Relaxed structures: Ba3Sr4O7

A uniaxial stress strained Ba3Sr4O7 along [001]. Positive strain is tensile. Indices refer to the conventional cell of the ordered crystal (Immm). On the cubic axes of the simpler crystal in which Sr and Ba aren't told apart, [001] is of the type <110>. The atoms and the rest of the lattice relaxed, so that the only stress is the imposed one.

Ba3Sr4O7 (Immm), relaxed in optB88-vdW (CP2K):
{"group": "Immm", "cell": {"a": 3.803, "b": 5.397, "c": 26.705}, "sites": [["Ba", "2a", 0, 0, 0], ["Ba", "4i", 0, 0, 0.1452], ["O", "2d", 0, 0.5, 0], ["O", "4j", 0, 0.5, 0.1404], ["O", "4j", 0, 0.5, 0.2779], ["O", "4j", 0, 0.5, 0.4264], ["Sr", "4i", 0, 0, 0.2851], ["Sr", "4i", 0, 0, 0.4282]]}

Ba3Sr4O7 (Immm), -1.2% uniaxial strain along [001], relaxed in r2SCAN (our DFT code):
{"group": "Immm", "cell": {"a": 3.777, "b": 5.35, "c": 26.149}, "sites": [["Ba", "2a", 0, 0, 0], ["Ba", "4i", 0, 0, 0.1453], ["O", "2d", 0, 0.5, 0], ["O", "4j", 0, 0.5, 0.1403], ["O", "4j", 0, 0.5, 0.2779], ["O", "4j", 0, 0.5, 0.4264], ["Sr", "4i", 0, 0, 0.2854], ["Sr", "4i", 0, 0, 0.4283]]}

Ba3Sr4O7 (Immm), -1.2% uniaxial strain along [001], relaxed in PBEsol (our DFT code):
{"group": "Immm", "cell": {"a": 3.747, "b": 5.304, "c": 25.932}, "sites": [["Ba", "2a", 0, 0, 0], ["Ba", "4i", 0, 0, 0.1452], ["O", "2d", 0, 0.5, 0], ["O", "4j", 0, 0.5, 0.1402], ["O", "4j", 0, 0.5, 0.278], ["O", "4j", 0, 0.5, 0.4264], ["Sr", "4i", 0, 0, 0.2854], ["Sr", "4i", 0, 0, 0.4283]]}

Ba3Sr4O7 (Immm), -1.2% uniaxial strain along [001], relaxed in optB88-vdW (CP2K):
{"group": "Immm", "cell": {"a": 3.817, "b": 5.409, "c": 26.385}, "sites": [["Ba", "2a", 0, 0, 0], ["Ba", "4i", 0, 0, 0.1454], ["O", "2d", 0, 0.5, 0], ["O", "4j", 0, 0.5, 0.1404], ["O", "4j", 0, 0.5, 0.2779], ["O", "4j", 0, 0.5, 0.4264], ["Sr", "4i", 0, 0, 0.2854], ["Sr", "4i", 0, 0, 0.4282]]}

Ba3Sr4O7 (Immm), -2.4% uniaxial strain along [001], relaxed in r2SCAN (our DFT code):
{"group": "Immm", "cell": {"a": 3.793, "b": 5.362, "c": 25.832}, "sites": [["Ba", "2a", 0, 0, 0], ["Ba", "4i", 0, 0, 0.1454], ["O", "2d", 0, 0.5, 0], ["O", "4j", 0, 0.5, 0.1403], ["O", "4j", 0, 0.5, 0.2779], ["O", "4j", 0, 0.5, 0.4264], ["Sr", "4i", 0, 0, 0.2857], ["Sr", "4i", 0, 0, 0.4284]]}

Ba3Sr4O7 (Immm), -2.4% uniaxial strain along [001], relaxed in PBEsol (our DFT code):
{"group": "Immm", "cell": {"a": 3.763, "b": 5.315, "c": 25.617}, "sites": [["Ba", "2a", 0, 0, 0], ["Ba", "4i", 0, 0, 0.1454], ["O", "2d", 0, 0.5, 0], ["O", "4j", 0, 0.5, 0.1402], ["O", "4j", 0, 0.5, 0.278], ["O", "4j", 0, 0.5, 0.4264], ["Sr", "4i", 0, 0, 0.2857], ["Sr", "4i", 0, 0, 0.4284]]}

Ba3Sr4O7 (Immm), -2.4% uniaxial strain along [001], relaxed in optB88-vdW (CP2K):
{"group": "Immm", "cell": {"a": 3.831, "b": 5.421, "c": 26.064}, "sites": [["Ba", "2a", 0, 0, 0], ["Ba", "4i", 0, 0, 0.1456], ["O", "2d", 0, 0.5, 0], ["O", "4j", 0, 0.5, 0.1406], ["O", "4j", 0, 0.5, 0.2778], ["O", "4j", 0, 0.5, 0.4263], ["Sr", "4i", 0, 0, 0.2856], ["Sr", "4i", 0, 0, 0.4283]]}

Ba3Sr4O7 (Immm), -3.6% uniaxial strain along [001], relaxed in r2SCAN (our DFT code):
{"group": "Immm", "cell": {"a": 3.81, "b": 5.374, "c": 25.514}, "sites": [["Ba", "2a", 0, 0, 0], ["Ba", "4i", 0, 0, 0.1456], ["O", "2d", 0, 0.5, 0], ["O", "4j", 0, 0.5, 0.1403], ["O", "4j", 0, 0.5, 0.2778], ["O", "4j", 0, 0.5, 0.4264], ["Sr", "4i", 0, 0, 0.2859], ["Sr", "4i", 0, 0, 0.4285]]}

Ba3Sr4O7 (Immm), -3.6% uniaxial strain along [001], relaxed in PBEsol (our DFT code):
{"group": "Immm", "cell": {"a": 3.78, "b": 5.326, "c": 25.302}, "sites": [["Ba", "2a", 0, 0, 0], ["Ba", "4i", 0, 0, 0.1455], ["O", "2d", 0, 0.5, 0], ["O", "4j", 0, 0.5, 0.1402], ["O", "4j", 0, 0.5, 0.2779], ["O", "4j", 0, 0.5, 0.4264], ["Sr", "4i", 0, 0, 0.2859], ["Sr", "4i", 0, 0, 0.4285]]}

Ba3Sr4O7 (Immm), -3.6% uniaxial strain along [001], relaxed in optB88-vdW (CP2K):
{"group": "Immm", "cell": {"a": 3.847, "b": 5.43, "c": 25.744}, "sites": [["Ba", "2a", 0, 0, 0], ["Ba", "4i", 0, 0, 0.1458], ["O", "2d", 0, 0.5, 0], ["O", "4j", 0, 0.5, 0.1406], ["O", "4j", 0, 0.5, 0.2777], ["O", "4j", 0, 0.5, 0.4263], ["Sr", "4i", 0, 0, 0.2859], ["Sr", "4i", 0, 0, 0.4283]]}

Ba3Sr4O7 (Immm), -3.6% uniaxial strain along [001], other dimensions held, relaxed in r2SCAN (our DFT code):
{"group": "Immm", "cell": {"a": 3.763, "b": 5.337, "c": 25.514}, "sites": [["Ba", "2a", 0, 0, 0], ["Ba", "4i", 0, 0, 0.1458], ["O", "2d", 0, 0.5, 0], ["O", "4j", 0, 0.5, 0.1402], ["O", "4j", 0, 0.5, 0.2776], ["O", "4j", 0, 0.5, 0.4263], ["Sr", "4i", 0, 0, 0.2861], ["Sr", "4i", 0, 0, 0.4285]]}

Ba3Sr4O7 (Immm), -3.6% uniaxial strain along [001], other dimensions held, relaxed in PBEsol (our DFT code):
{"group": "Immm", "cell": {"a": 3.732, "b": 5.29, "c": 25.302}, "sites": [["Ba", "2a", 0, 0, 0], ["Ba", "4i", 0, 0, 0.1457], ["O", "2d", 0, 0.5, 0], ["O", "4j", 0, 0.5, 0.1401], ["O", "4j", 0, 0.5, 0.2777], ["O", "4j", 0, 0.5, 0.4263], ["Sr", "4i", 0, 0, 0.2861], ["Sr", "4i", 0, 0, 0.4285]]}

Ba3Sr4O7 (Immm), -3.6% uniaxial strain along [001], other dimensions held, relaxed in optB88-vdW (CP2K):
{"group": "Immm", "cell": {"a": 3.803, "b": 5.397, "c": 25.744}, "sites": [["Ba", "2a", 0, 0, 0], ["Ba", "4i", 0, 0, 0.146], ["O", "2d", 0, 0.5, 0], ["O", "4j", 0, 0.5, 0.1405], ["O", "4j", 0, 0.5, 0.2775], ["O", "4j", 0, 0.5, 0.4262], ["Sr", "4i", 0, 0, 0.2861], ["Sr", "4i", 0, 0, 0.4284]]}
